Crystal record: Hf2MoWS4Te4 (Cm)

Hf2MoWS4Te4 was derived from ZrMoS2Te2 (P3m1; itself made from MoS2 by substitution) by replacing Zr by Hf, then replacing 50% of the Mo by W in an ordered pattern.

Method
We optimised the atoms and lattice with plane-wave rev-vdW-DF2 in VASP, keeping the symmetry. We then ran r2SCAN+D3(BJ) (VASP) on the result.

Computing times, on virtual CPUs of a shared Intel Xeon server
Method | k-points | One run
rev-vdW-DF2 (VASP) | 9×9×9 | 4.8 min on 16 CPUs
r2SCAN+D3(BJ) (VASP) | 9×9×9 | 11 min on 12 CPUs
One run is the wall time to compute the 12-atom cell from scratch, at fixed geometry with those k-points, plus any analysis of its bands, orbitals and charges, which differs between methods.

The formation energy's elemental references include the S8 molecule. The density of states is a broadened average over interpolated bands, and can be 20% or more from the value at the Fermi level itself.

Properties
Property | rev-vdW-DF2 | r2SCAN+D3(BJ)
Formation energy (eV/atom) | −0.759 | n/a
Volume per atom (Å³) | 23.30 | n/a
Density of states within 0.4 eV of E_F (states/eV per atom) | 0.43 | 0.36

It has no band gap in rev-vdW-DF2, and the states at the Fermi level are mainly Hf d and Te p.

Structure
The crystal is monoclinic (Cm). Its primitive cell in POSCAR format:
Hf2MoWS4Te4
1.0
-3.4942 0 0
0 6.034 -0.0047
1.7471 -3.0067 -13.256
S Hf W Mo Te
4 2 1 1 4
Direct
0.5536 0.5542 0.1072
0.0536 0.0543 0.1073
0.4424 0.1063 0.8849
0.9424 0.6094 0.8848
0.1091 0.7759 0.2182
0.6091 0.276 0.2183
0.889 0.8863 0.7781
0.3881 0.3893 0.7761
0.6881 0.6895 0.3762
0.1881 0.1896 0.3762
0.3184 0.9847 0.6369
0.8179 0.4844 0.6359